Relaxed structures: NaAuO2

In NaAuO2, every Na atom was replaced by Li, K or Ag. Each began in the structure of NaAuO2, and the atoms and the lattice relaxed within its symmetry.

NaAuO2 (Cmcm), relaxed in vdW-DF2 (VASP):
{"group": "Cmcm", "cell": {"a": 3.643, "b": 11.463, "c": 6.076}, "sites": [["Au", "4c", 0, 0.496, 0.75], ["Na", "4c", 0, 0.2166, 0.75], ["O", "8f", 0, 0.3764, 0.0082]]}

LiAuO2 (Cmcm), unstable to distortion according to a learned potential, relaxed in HSE06 (our DFT code):
{"group": "Cmcm", "cell": {"a": 3.415, "b": 10.597, "c": 5.739}, "sites": [["Au", "4c", 0, 0.4984, 0.75], ["Li", "4c", 0, 0.2287, 0.75], ["O", "8f", 0, 0.3701, 0.0036]]}

LiAuO2 (Cmcm), unstable to distortion according to a learned potential, relaxed in PBEsol (our DFT code):
{"group": "Cmcm", "cell": {"a": 3.285, "b": 10.585, "c": 5.731}, "sites": [["Au", "4c", 0, 0.4965, 0.75], ["Li", "4c", 0, 0.2215, 0.75], ["O", "8f", 0, 0.3679, 0.0077]]}

LiAuO2 (Cmcm), unstable to distortion according to a learned potential, relaxed in r2SCAN (our DFT code):
{"group": "Cmcm", "cell": {"a": 3.29, "b": 10.637, "c": 5.738}, "sites": [["Au", "4c", 0, 0.4968, 0.75], ["Li", "4c", 0, 0.2237, 0.75], ["O", "8f", 0, 0.3681, 0.0071]]}

LiAuO2 (Cmcm), unstable to distortion according to a learned potential, relaxed in vdW-DF2 (VASP):
{"group": "Cmcm", "cell": {"a": 3.422, "b": 10.836, "c": 5.924}, "sites": [["Au", "4c", 0, 0.4971, 0.75], ["Li", "4c", 0, 0.2265, 0.75], ["O", "8f", 0, 0.3655, 0.0065]]}

KAuO2 (Cmcm), relaxed in vdW-DF2 (VASP) (doubtful: it relaxed to a cell whose proportions differ from the given one's by over 8%):
{"group": "Cmcm", "cell": {"a": 4.206, "b": 12.32, "c": 6.221}, "sites": [["Au", "4c", 0, 0.4967, 0.25], ["K", "4c", 0, 0.2096, 0.25], ["O", "8f", 0, 0.388, 0.5064]]}

AgAuO2 (Cmcm), unstable to distortion according to a learned potential, relaxed in HSE06 (our DFT code):
{"group": "Cmcm", "cell": {"a": 3.822, "b": 11.421, "c": 5.908}, "sites": [["Ag", "4c", 0, 0.2076, 0.25], ["Au", "4c", 0, 0.4989, 0.25], ["O", "8f", 0, 0.3824, 0.5007]]}

AgAuO2 (Cmcm), unstable to distortion according to a learned potential, relaxed in PBEsol (our DFT code) (doubtful: it relaxed to a cell whose proportions differ from the given one's by over 8%):
{"group": "Cmcm", "cell": {"a": 3.553, "b": 11.162, "c": 5.957}, "sites": [["Ag", "4c", 0, 0.2095, 0.75], ["Au", "4c", 0, 0.4993, 0.75], ["O", "8f", 0, 0.3769, 0.5017]]}

AgAuO2 (Cmcm), unstable to distortion according to a learned potential, relaxed in r2SCAN (our DFT code) (doubtful: it relaxed to a cell whose proportions differ from the given one's by over 8%):
{"group": "Cmcm", "cell": {"a": 3.521, "b": 11.45, "c": 5.958}, "sites": [["Ag", "4c", 0, 0.2141, 0.25], ["Au", "4c", 0, 0.4989, 0.25], ["O", "8f", 0, 0.3804, 0]]}

AgAuO2 (Cmcm), unstable to distortion according to a learned potential, relaxed in vdW-DF2 (VASP):
{"group": "Cmcm", "cell": {"a": 3.725, "b": 11.816, "c": 6.164}, "sites": [["Ag", "4c", 0, 0.2127, 0.25], ["Au", "4c", 0, 0.498, 0.25], ["O", "8f", 0, 0.3794, 0.5016]]}

AgAuO2 (Cmcm), held on the lattice of NaAuO2, relaxed in HSE06 (our DFT code):
{"group": "Cmcm", "cell": {"a": 3.697, "b": 11.252, "c": 5.866}, "sites": [["Ag", "4c", 0, 0.2086, 0.25], ["Au", "4c", 0, 0.4987, 0.25], ["O", "8f", 0, 0.3805, 0.5007]]}

AgAuO2 (Cmcm), held on the lattice of NaAuO2, relaxed in PBEsol (our DFT code):
{"group": "Cmcm", "cell": {"a": 3.612, "b": 11.213, "c": 5.883}, "sites": [["Ag", "4c", 0, 0.2076, 0.25], ["Au", "4c", 0, 0.4993, 0.25], ["O", "8f", 0, 0.3762, 0.0015]]}

AgAuO2 (Cmcm), held on the lattice of NaAuO2, relaxed in r2SCAN (our DFT code):
{"group": "Cmcm", "cell": {"a": 3.548, "b": 11.238, "c": 5.885}, "sites": [["Ag", "4c", 0, 0.2114, 0.25], ["Au", "4c", 0, 0.4987, 0.25], ["O", "8f", 0, 0.3774, 0]]}

AgAuO2 (Cmcm), held on the lattice of NaAuO2, relaxed in vdW-DF2 (VASP):
{"group": "Cmcm", "cell": {"a": 3.643, "b": 11.463, "c": 6.076}, "sites": [["Ag", "4c", 0, 0.2114, 0.75], ["Au", "4c", 0, 0.4975, 0.75], ["O", "8f", 0, 0.3751, 0.0017]]}
